Relaxed structures: MgAlB4

In MgAlB4, every Al atom was replaced by Si, Ga, In or Sn. Each began in the structure of MgAlB4, and the atoms and the lattice relaxed within its symmetry.

MgAlB4 (P6/mmm), relaxed in r2SCAN (VASP):
{"group": "P6/mmm", "cell": {"a": 3.029, "c": 6.707}, "sites": [["Al", "1b", 0, 0, 0.5], ["B", "4h", "1/3", "2/3", 0.266], ["Mg", "1a", 0, 0, 0]]}

MgAlB4 (P6/mmm), relaxed in PBEsol (GPAW):
{"group": "P6/mmm", "cell": {"a": 3.031, "c": 6.704}, "sites": [["Al", "1b", 0, 0, 0.5], ["B", "4h", "1/3", "2/3", 0.2658], ["Mg", "1a", 0, 0, 0]]}

MgAlB4 (P6/mmm), relaxed in mBEEF (VASP):
{"group": "P6/mmm", "cell": {"a": 3.02, "c": 6.71}, "sites": [["Al", "1b", 0, 0, 0.5], ["B", "4h", "1/3", "2/3", 0.2655], ["Mg", "1a", 0, 0, 0]]}

MgSiB4 (P6/mmm), relaxed in PBEsol (GPAW):
{"group": "P6/mmm", "cell": {"a": 3.02, "c": 6.76}, "sites": [["B", "4h", "1/3", "2/3", 0.2619], ["Mg", "1a", 0, 0, 0], ["Si", "1b", 0, 0, 0.5]]}

MgSiB4 (P6/mmm), relaxed in mBEEF (VASP):
{"group": "P6/mmm", "cell": {"a": 3.011, "c": 6.799}, "sites": [["B", "4h", "1/3", "2/3", 0.2594], ["Mg", "1a", 0, 0, 0], ["Si", "1b", 0, 0, 0.5]]}

MgGaB4 (P6/mmm), unstable to distortion according to a learned potential, relaxed in r2SCAN (VASP):
{"group": "P6/mmm", "cell": {"a": 3.069, "c": 6.832}, "sites": [["B", "4h", "1/3", "2/3", 0.2561], ["Ga", "1b", 0, 0, 0.5], ["Mg", "1a", 0, 0, 0]]}

MgGaB4 (P6/mmm), unstable to distortion according to a learned potential, relaxed in PBEsol (GPAW):
{"group": "P6/mmm", "cell": {"a": 3.07, "c": 6.836}, "sites": [["B", "4h", "1/3", "2/3", 0.255], ["Ga", "1b", 0, 0, 0.5], ["Mg", "1a", 0, 0, 0]]}

MgGaB4 (P6/mmm), unstable to distortion according to a learned potential, relaxed in mBEEF (VASP):
{"group": "P6/mmm", "cell": {"a": 3.064, "c": 6.834}, "sites": [["B", "4h", "1/3", "2/3", 0.2539], ["Ga", "1b", 0, 0, 0.5], ["Mg", "1a", 0, 0, 0]]}

MgInB4 (P6/mmm), unstable to distortion according to a learned potential, relaxed in PBEsol (GPAW):
{"group": "P6/mmm", "cell": {"a": 3.137, "c": 7.184}, "sites": [["B", "4h", "1/3", "2/3", 0.2367], ["In", "1b", 0, 0, 0.5], ["Mg", "1a", 0, 0, 0]]}

MgInB4 (P6/mmm), unstable to distortion according to a learned potential, relaxed in mBEEF (VASP):
{"group": "P6/mmm", "cell": {"a": 3.127, "c": 7.247}, "sites": [["B", "4h", "1/3", "2/3", 0.2333], ["In", "1b", 0, 0, 0.5], ["Mg", "1a", 0, 0, 0]]}

MgSnB4 (P6/mmm), unstable to distortion according to a learned potential, relaxed in PBEsol (GPAW):
{"group": "P6/mmm", "cell": {"a": 3.115, "c": 7.681}, "sites": [["B", "4h", "1/3", "2/3", 0.2221], ["Mg", "1a", 0, 0, 0], ["Sn", "1b", 0, 0, 0.5]]}

MgSnB4 (P6/mmm), unstable to distortion according to a learned potential, relaxed in mBEEF (VASP):
{"group": "P6/mmm", "cell": {"a": 3.115, "c": 7.638}, "sites": [["B", "4h", "1/3", "2/3", 0.221], ["Mg", "1a", 0, 0, 0], ["Sn", "1b", 0, 0, 0.5]]}

MgSiB4 (P6/mmm), held on the lattice of MgAlB4, relaxed in r2SCAN (VASP):
{"group": "P6/mmm", "cell": {"a": 3.029, "c": 6.707}, "sites": [["B", "4h", "1/3", "2/3", 0.2611], ["Mg", "1a", 0, 0, 0], ["Si", "1b", 0, 0, 0.5]]}

MgSiB4 (P6/mmm), held on the lattice of MgAlB4, relaxed in PBEsol (GPAW):
{"group": "P6/mmm", "cell": {"a": 3.031, "c": 6.705}, "sites": [["B", "4h", "1/3", "2/3", 0.2612], ["Mg", "1a", 0, 0, 0], ["Si", "1b", 0, 0, 0.5]]}

MgSiB4 (P6/mmm), held on the lattice of MgAlB4, relaxed in mBEEF (VASP):
{"group": "P6/mmm", "cell": {"a": 3.02, "c": 6.71}, "sites": [["B", "4h", "1/3", "2/3", 0.2587], ["Mg", "1a", 0, 0, 0], ["Si", "1b", 0, 0, 0.5]]}
